Computed properties of CrTa4NbGe6 (P2/m)

CrTa4NbGe6 was derived from CrTa4NbC6 (P2/m; itself made from TaC by substitution) by replacing C by Ge.

Our DFT code relaxed the cell in r2SCAN, with our DFT code's soft PAW datasets, plane waves to 500 eV, Gaussian smearing of 0.1 eV. A copy was also relaxed with the hybrid HSE06 (our DFT code) and PBEsol (our DFT code).

Computing times, on virtual CPUs of a shared AMD EPYC server
Method | k-points | One run
r2SCAN (our DFT code) | 5×9×4 | 97 s on 2 CPUs
PBEsol (our DFT code) | 5×9×4 | 1.9 min on 1 CPU
MS1 (VASP) | 5×9×4 | not given
r2SCAN+rVV10 (our DFT code) | 5×9×4 | 80 s on 2 CPUs
HSE06 (our DFT code) | 5×9×4 | 75 s on 16 CPUs
HISS (our DFT code) | 5×9×4 | 81 s on 16 CPUs
PBEsol+DMFT (w2dynamics) | 10×6×4 | not given
One run is the wall time to compute the 12-atom cell from scratch, at fixed geometry with those k-points, plus any analysis of its bands, orbitals and charges, which differs between methods. DMFT's k-points and times are for primitive cells, which can have fewer atoms, and one run covers its bands and all the iterations of its loop.

A machine-learned potential finds that this structure, once disturbed, distorts and gains at least 250 meV per atom. r2SCAN tends to overstate a metal's moments. HSE06 tends to make a metal's bands too wide and its moments too large, so a GGA is often nearer to measurement. Bulk CrTa4NbGe6 was computed with parallel spins. At its relaxed geometry under PBEsol, the lower of two antiparallel starts ends about 15 meV per magnetic atom higher, and no other order was tried. That test may not hold for r2SCAN, which finds much larger moments.

Formation energy (eV/atom): r2SCAN gives 0.055, HSE06 gives 0.036, PBEsol gives 0.075
Spin moment per atom (μB): r2SCAN gives 0.24, HSE06 gives 0.25, PBEsol gives 0.21
Volume per atom (Å³): r2SCAN gives 17.76, HSE06 gives 17.70, PBEsol gives 17.24
Bulk modulus (GPa): r2SCAN gives 141, PBEsol gives 147

It has no band gap in r2SCAN. It has none in HSE06 or HISS either. Dynamical mean-field theory (PBEsol+DMFT in w2dynamics; U = 4.5 eV and J = 0.7 eV on Cr d; U = 3 eV and J = 0.48 eV on Nb d) describes the paramagnet at 600 K. Such results depend on U and J. The paramagnet is a metal whose carriers scatter off the localised d electrons of Cr, so no mass enhancement is given. It has unscreened d moments of up to 3.3 μB.

At 0 K, PBEsol finds it unstable, with imaginary vibration at the zone centre (down to 75i cm⁻¹). In r2SCAN it is unstable against its elements.

The crystal is monoclinic (P2/m). Its primitive cell in POSCAR format:
CrTa4NbGe6
1.0
6.3672 0 0.0171
0 3.6994 0
0.0248 0 9.0488
Ge Cr Nb Ta
6 1 1 4
Direct
0.327 0 0.6656
0.8407 0.5 0.664
0.673 0 0.3344
0.5 0.5 0
0.1593 0.5 0.336
0 0 0
0 0 0.5
0.5 0.5 0.5
0.6656 0 0.8381
0.1703 0.5 0.8384
0.8297 0.5 0.1616
0.3344 0 0.1619